Relaxed structures: CuSbSn

In CuSbSn, every Cu atom was replaced by Ni, Ag or Au. Each began in the structure of CuSbSn, and the atoms and the lattice relaxed within its symmetry.

NiSbSn (R-3m), relaxed in PBEsol (VASP):
{"group": "R-3m", "cell": {"a": 4.489, "c": 21.106}, "sites": [["Ni", "6c", 0, 0, 0.2511], ["Sb", "6c", 0, 0, 0.378], ["Sn", "6c", 0, 0, 0.1253]]}

NiSbSn (R-3m), relaxed in LDA (GPAW):
{"group": "R-3m", "cell": {"a": 4.453, "c": 20.741}, "sites": [["Ni", "6c", 0, 0, 0.2511], ["Sb", "6c", 0, 0, 0.3783], ["Sn", "6c", 0, 0, 0.1251]]}

AgSbSn (R-3m), relaxed in LDA (GPAW):
{"group": "R-3m", "cell": {"a": 4.701, "c": 23.084}, "sites": [["Ag", "6c", 0, 0, 0.2506], ["Sb", "6c", 0, 0, 0.3771], ["Sn", "6c", 0, 0, 0.1253]]}

AuSbSn (R-3m), unstable to distortion according to a learned potential, relaxed in BEEF-vdW (VASP):
{"group": "R-3m", "cell": {"a": 4.575, "c": 28.085}, "sites": [["Au", "6c", 0, 0, 0.2507], ["Sb", "6c", 0, 0, 0.3771], ["Sn", "6c", 0, 0, 0.125]]}

AuSbSn (R-3m), unstable to distortion according to a learned potential, relaxed in LDA (GPAW):
{"group": "R-3m", "cell": {"a": 4.421, "c": 26.556}, "sites": [["Au", "6c", 0, 0, 0.2477], ["Sb", "6c", 0, 0, 0.3754], ["Sn", "6c", 0, 0, 0.1275]]}

AuSbSn (R-3m), unstable to distortion according to a learned potential, relaxed in r2SCAN (VASP) (doubtful: it relaxed to a cell whose proportions differ from the given one's by over 8%):
{"group": "R-3m", "cell": {"a": 4.426, "c": 28.793}, "sites": [["Au", "6c", 0, 0, 0.2496], ["Sb", "6c", 0, 0, 0.3787], ["Sn", "6c", 0, 0, 0.1252]]}

AuSbSn (R-3m), held on the lattice of CuSbSn, relaxed in PBEsol (VASP):
{"group": "R-3m", "cell": {"a": 4.581, "c": 22.185}, "sites": [["Au", "6c", 0, 0, 0.2492], ["Sb", "6c", 0, 0, 0.3758], ["Sn", "6c", 0, 0, 0.1249]]}

AuSbSn (R-3m), held on the lattice of CuSbSn, relaxed in LDA (GPAW):
{"group": "R-3m", "cell": {"a": 4.533, "c": 21.883}, "sites": [["Au", "6c", 0, 0, 0.249], ["Sb", "6c", 0, 0, 0.376], ["Sn", "6c", 0, 0, 0.1247]]}
